Hexagonal BeSiP2 from first principles

This crystal was derived from BeSiN2 (P-6m2; itself made from BN by substitution) by replacing N by P.

How was it computed?
VASP relaxed the cell in rev-vdW-DF2, with PBE PAW potentials (Be, Si, P), a 520 eV cutoff, Gaussian smearing of 0.1 eV.

Computing times, on virtual CPUs of a shared server
Method | k-points | One run
rev-vdW-DF2 (VASP) | 13×13×7 | 47 s on 1 CPU
r2SCAN (VASP) | 13×13×7 | 1.8 min on 1 CPU
One run is the wall time to compute the 4-atom cell from scratch, at fixed geometry with those k-points, plus any analysis of its bands, orbitals and charges, which differs between methods.

The cell's proportions changed by 24% as it relaxed. A machine-learned potential finds that this structure, once disturbed, distorts and gains at least 449 meV per atom. The density of states is a broadened average over interpolated bands, and can be 20% or more from the value at the Fermi level itself. The formation energy's elemental references include orthorhombic P. The Fermi velocity is from interpolated bands, which at times puts it 10 to 20% too low.

Where are the atoms?
data_BeSiP2
_symmetry_space_group_name_H-M 'P-6m2'
_symmetry_Int_Tables_number 187
_cell_length_a 3.78
_cell_length_b 3.78
_cell_length_c 5.329
_cell_angle_alpha 90
_cell_angle_beta 90
_cell_angle_gamma 120
loop_
_atom_site_label
_atom_site_fract_x
_atom_site_fract_y
_atom_site_fract_z
Be1 0 0 0
P1 0.6667 0.3333 0
P2 0.3333 0.6667 0.5
Si1 0 0 0.5

What does the calculation predict?
Property | rev-vdW-DF2
Formation energy (eV/atom) | 0.385
Volume per atom (Å³) | 16.48
Density of states at E_F (states/eV per atom) | 0.46
Mean Fermi velocity (10⁵ m/s) | 6.5

It has no band gap in rev-vdW-DF2, and the states at the Fermi level are mainly P p.

What is known of its stability?
In rev-vdW-DF2 it is unstable against its elements.